Monoclinic HfNb2WC4 from first principles

The starting structure is that of NbC (Fm-3m), with 1/4 of the Nb replaced by W and 1/4 of the Nb replaced by Hf in one ordered arrangement.

We optimised the atoms and lattice with plane-wave r2SCAN, keeping the symmetry. For comparison we relaxed it with the hybrid HSE06 and PBEsol.

Computing times, on virtual CPUs of a shared AMD EPYC server
Method | k-points | One run
r2SCAN | 13×13×8 | 2.4 min on 2 CPUs
PBEsol | 13×13×8 | 3.4 min on 1 CPU
r2SCAN+SOC | 13×13×8 | 2.7 min on 4 CPUs
HSE06 | 11×11×7 | 2.4 min on 8 CPUs
One run is the wall time to compute the 8-atom cell from scratch, at fixed geometry with those k-points, plus any analysis of its bands, orbitals and charges, which differs between methods.

The formation energy's elemental references include diamond-cubic C. HSE06 tends to make a metal's bands too wide and its moments too large, so a GGA is often nearer to measurement. The density of states is a broadened average over interpolated bands, and can be 20% or more from the value at the Fermi level itself.

data_HfNb2WC4
_symmetry_space_group_name_H-M 'Cm'
_symmetry_Int_Tables_number 8
_cell_length_a 10.512
_cell_length_b 3.168
_cell_length_c 5.493
_cell_angle_alpha 90
_cell_angle_beta 100.06
_cell_angle_gamma 90
loop_
_atom_site_label
_atom_site_fract_x
_atom_site_fract_y
_atom_site_fract_z
C1 0.1237 0 0.3673
C2 0.8781 0 0.6272
C3 0.6202 0 0.8813
C4 0.3781 0 0.1248
Nb1 0.7513 0 0.2548
Nb2 0.4997 0 0.4926
Hf1 0.249 0 0.7527
W1 0.9999 0 0.9992

Property | r2SCAN | HSE06 | PBEsol
Formation energy (eV/atom) | −0.615 | −0.580 | −0.565
Volume per atom (Å³) | 11.26 | 11.10 | 11.04
Bulk modulus (GPa) | 311 | n/a | 319
Density of states within 0.4 eV of E_F (states/eV per atom) | 0.32 | 0.27 | 0.34
Shear modulus (GPa) | 211 | n/a | 215
Debye temperature from elasticity (K) | 644 | n/a | 648

It has no band gap in r2SCAN, and the states at the Fermi level are mainly Nb d, C p and W d. It has none in HSE06 either.

At 0 K, PBEsol finds no imaginary vibration at the zone centre, though the machine-learned potential PET-OMat-S finds it unstable, with imaginary vibration in a supercell of 64 atoms (down to 53i cm⁻¹).